Relaxed structures: MgCuSn

In MgCuSn, every Cu atom was replaced by Li or Au. Each began in the structure of MgCuSn, and the atoms and the lattice relaxed within its symmetry.

MgLiSn (F-43m), relaxed in LDA (Quantum ESPRESSO):
{"group": "F-43m", "cell": {"a": 6.253}, "sites": [["Li", "4a", 0, 0, 0], ["Mg", "4d", 0.25, 0.25, 0.75], ["Sn", "4c", 0.25, 0.25, 0.25]]}

MgLiSn (F-43m), relaxed in r2SCAN (GPAW):
{"group": "F-43m", "cell": {"a": 6.392}, "sites": [["Li", "4a", 0, 0, 0], ["Mg", "4d", 0.25, 0.25, 0.75], ["Sn", "4c", 0.25, 0.25, 0.25]]}

MgAuSn (F-43m), held on the lattice of MgCuSn, relaxed in LDA (Quantum ESPRESSO):
{"group": "F-43m", "cell": {"a": 6.079}, "sites": [["Au", "4a", 0, 0, 0], ["Mg", "4d", 0.25, 0.25, 0.75], ["Sn", "4c", 0.25, 0.25, 0.25]]}
